Relaxed structures: MnTiO3

In MnTiO3, one Ti atom in 8 was replaced by V, Fe or Sb. All runs used one cell of 40 atoms, in which the atoms and the lattice relaxed.

V substituting for Ti in MnTiO3 (R-3), 1 in 8, spin-polarized, relaxed in PBEsol (Quantum ESPRESSO):
{"group": "R3", "cell": {"a": 10.122, "c": 14.081}, "sites": [["Mn", "3a", 0, 0, 0.3573], ["Mn", "3a", 0, 0, 0.643], ["Mn", "9b", 0.0016, 0.5012, 0.6441], ["Mn", "9b", 0.1667, 0.8319, 0.6893], ["O", "9b", 0.0073, 0.1558, 0.245], ["O", "9b", 0.0081, 0.685, 0.5791], ["O", "9b", 0.0082, 0.1859, 0.5787], ["O", "9b", 0.0171, 0.8446, 0.0883], ["O", "9b", 0.0182, 0.3424, 0.0875], ["O", "9b", 0.1562, 0.6756, 0.0876], ["O", "9b", 0.1586, 0.1488, 0.7544], ["O", "9b", 0.1752, 0.019, 0.912], ["Ti", "3a", 0, 0, 0.8523], ["Ti", "9b", 0.0006, 0.5001, 0.1471], ["Ti", "9b", 0.0034, 0.5014, 0.8527], ["V", "3a", 0, 0, 0.15]]}

Fe substituting for Ti in MnTiO3 (R-3), 1 in 8, spin-polarized, relaxed in PBEsol (Quantum ESPRESSO):
{"group": "R3", "cell": {"a": 10.121, "c": 14.02}, "sites": [["Fe", "3a", 0, 0, 0.1424], ["Mn", "3a", 0, 0, 0.3507], ["Mn", "3a", 0, 0, 0.6428], ["Mn", "9b", 0.001, 0.5003, 0.3564], ["Mn", "9b", 0.004, 0.5023, 0.6479], ["O", "9b", 0.0002, 0.1583, 0.2491], ["O", "9b", 0.0054, 0.6824, 0.5784], ["O", "9b", 0.009, 0.1857, 0.5788], ["O", "9b", 0.0163, 0.3428, 0.0883], ["O", "9b", 0.0276, 0.8407, 0.0826], ["O", "9b", 0.1587, 0.148, 0.7546], ["O", "9b", 0.1608, 0.6748, 0.0872], ["O", "9b", 0.1752, 0.0182, 0.9128], ["Ti", "3a", 0, 0, 0.853], ["Ti", "9b", 0.0026, 0.5033, 0.1474], ["Ti", "9b", 0.0063, 0.5002, 0.8534]]}

Sb substituting for Ti in MnTiO3 (R-3), 1 in 8, spin-polarized, relaxed in PBEsol (Quantum ESPRESSO):
{"group": "R3", "cell": {"a": 10.266, "c": 14.094}, "sites": [["Mn", "3a", 0, 0, 0.3587], ["Mn", "3a", 0, 0, 0.6445], ["Mn", "9b", 0.0066, 0.5008, 0.3568], ["Mn", "9b", 0.1679, 0.8313, 0.9764], ["O", "9b", 0.0083, 0.6864, 0.5782], ["O", "9b", 0.0105, 0.1844, 0.5798], ["O", "9b", 0.0145, 0.1669, 0.2467], ["O", "9b", 0.0189, 0.3453, 0.0893], ["O", "9b", 0.0258, 0.8282, 0.081], ["O", "9b", 0.1577, 0.1454, 0.7555], ["O", "9b", 0.1589, 0.6709, 0.0897], ["O", "9b", 0.1746, 0.0184, 0.9129], ["Sb", "3a", 0, 0, 0.1422], ["Ti", "3a", 0, 0, 0.8549], ["Ti", "9b", 0.1676, 0.3353, 0.4812], ["Ti", "9b", 0.17, 0.8273, 0.1858]]}
